Relaxed structures: HfTiC2

In HfTiC2, one C atom in 14 was replaced by N or P. All runs used one cell of 28 atoms, in which the atoms and the lattice relaxed.

P substituting for C in HfTiC2 (R-3m), 1 in 14, relaxed in r2SCAN (VASP):
{"group": "R3", "cell": {"a": 8.513, "c": 15.663}, "sites": [["C", "3a", 0, 0, 0.8175], ["C", "9b", 0.0476, 0.2361, 0.9914], ["C", "9b", 0.0508, 0.2411, 0.4847], ["C", "9b", 0.1433, 0.7121, 0.3251], ["C", "9b", 0.145, 0.7164, 0.8181], ["Hf", "3a", 0, 0, 0.57], ["Hf", "9b", 0.0492, 0.2489, 0.2343], ["Hf", "9b", 0.1437, 0.7136, 0.5716], ["P", "3a", 0, 0, 0.3305], ["Ti", "3a", 0, 0, 0.0703], ["Ti", "9b", 0.0443, 0.2341, 0.7376], ["Ti", "9b", 0.1247, 0.7171, 0.0744]]}

P substituting for C in HfTiC2 (R-3m), 1 in 14, relaxed in PBE (VASP):
{"group": "R3", "cell": {"a": 8.53, "c": 15.684}, "sites": [["C", "3a", 0, 0, 0.6114], ["C", "9b", 0.0454, 0.8099, 0.77], ["C", "9b", 0.05, 0.812, 0.2773], ["C", "9b", 0.1431, 0.4257, 0.611], ["C", "9b", 0.1448, 0.4304, 0.1035], ["Hf", "3a", 0, 0, 0.8588], ["Hf", "9b", 0.0469, 0.8103, 0.5237], ["Hf", "9b", 0.1338, 0.4178, 0.8608], ["P", "3a", 0, 0, 0.0972], ["Ti", "3a", 0, 0, 0.3582], ["Ti", "9b", 0.0507, 0.7908, 0.0209], ["Ti", "9b", 0.1434, 0.4325, 0.3577]]}
